Magnetic moments of SrCr3Bi4O12 (Im-3)

The starting structure is that of SrFe4Cu3O12 (R-3), with Cu replaced by Cr, and Fe replaced by Bi.

VASP relaxed the atoms and the lattice in PBE+U, with PBE PAW potentials (O, Cr_pv, Sr_sv, Bi), a 520 eV cutoff, Gaussian smearing of 0.05 eV, U = 3.7 eV on Cr d and 4×4×4 k-points along the computed cell's own vectors. r2SCAN was run once at that geometry, with no U, from the same starting spins. Its potential for Cr has the 3p shell in the core. The spins are collinear and spin–orbit coupling is left out, so no moment has an orbital part. An atom's moment is the part within a sphere round it, so the atoms' moments needn't add up to the cell's. In a test, such moments on V to Ni lay typically 0.2 to 0.4 μB from measured ordered moments. In a test, a search of spin orders like the one below ended with antiparallel spins for three in four known antiferromagnets, and with parallel ones for seven in eight ferromagnets.

Computing times, on virtual CPUs of a shared server
Method | k-points | Work | Runs | Total CPU time
PBE+U (VASP) | 4×4×4 | 1 cell of 20 atoms, relaxed | 7 | 2.4 h
r2SCAN (VASP) | 4×4×4 | 1 cell of 20 atoms, fixed geometry | 1 | 51 min
A total includes any relaxation, mostly from another method's geometry, and further runs for band edges, spin states, other properties or references, whose cells and meshes can differ.

In a metal, r2SCAN tends to overstate moments. The PBE+U formation energy is against the pure elements, each relaxed by the same method but with no U on Cr. It includes the fitted corrections of Wang et al. (2021) that the Materials Project uses: −0.687 eV for each O and −1.999 eV for each Cr. In a test on known compounds, such values lay typically 0.05 eV per atom from measured enthalpies, and over 0.18 in one case of ten. It doesn't show whether the crystal is stable against other compounds.

Net spin moment of the 20-atom cell: PBE+U gives 3.61 μB, r2SCAN gives 3.43 μB
Formation energy: PBE+U gives −1.805 eV/atom
Volume: PBE+U gives 14.39 Å³ per atom

In PBE+U the state given has antiparallel spins that don't cancel, and no gap or one of under 0.1 eV. Its spins started with sizes of 4 μB on Cr. The crystal was first relaxed from a start with parallel spins, and one other pattern of signs was then tried at that geometry. That lay 7 meV per atom of Cr below the first state, so it was relaxed in its turn and is the one given. The first had parallel spins, with a net moment of 10.61 μB for this cell. So small a difference leaves the true order open. The relaxation kept the symmetry of the atoms and their starting spins. Any distortions of under 0.02 Å were then averaged out. The crystal started in the space group R-3 and ended in Im-3. That change may belong to this one state at 0 K, and need not be seen in a sample.

The crystal is cubic (Im-3). Its 20-atom cell in JSON:
{"lattice_angstrom": [[5.8815, 3.3957, 2.4011], [-5.8815, 3.3957, 2.4011], [0.0, -6.7913, 2.4011]], "species": ["O", "O", "O", "O", "O", "O", "O", "O", "O", "O", "O", "O", "Cr", "Cr", "Cr", "Sr", "Bi", "Bi", "Bi", "Bi"], "fractional": [[0.6858, 0.1627, 0.8485], [0.3142, 0.8373, 0.1515], [0.3142, 0.1627, 0.4769], [0.6858, 0.8373, 0.5231], [0.8485, 0.6858, 0.1627], [0.1515, 0.3142, 0.8373], [0.4769, 0.3142, 0.1627], [0.5231, 0.6858, 0.8373], [0.1627, 0.8485, 0.6858], [0.8373, 0.1515, 0.3142], [0.1627, 0.4769, 0.3142], [0.8373, 0.5231, 0.6858], [0.5, 0.5, 0.0], [0.0, 0.5, 0.5], [0.5, 0.0, 0.5], [0.0, 0.0, 0.0], [0.0, 0.5, 0.0], [0.5, 0.0, 0.0], [0.0, 0.0, 0.5], [0.5, 0.5, 0.5]]}

Spin moments in μB, in the same order of atoms:
PBE+U: 0.07 0.07 0.07 0.07 −0.06 −0.06 −0.06 −0.06 −0.06 −0.06 −0.06 −0.06 3.60 3.61 −3.59 0.00 0.00 0.00 0.00 0.00
r2SCAN: 0.08 0.08 0.08 0.08 −0.07 −0.07 −0.07 −0.07 −0.08 −0.08 −0.08 −0.08 3.47 3.47 −3.46 0.00 0.00 0.00 0.00 0.00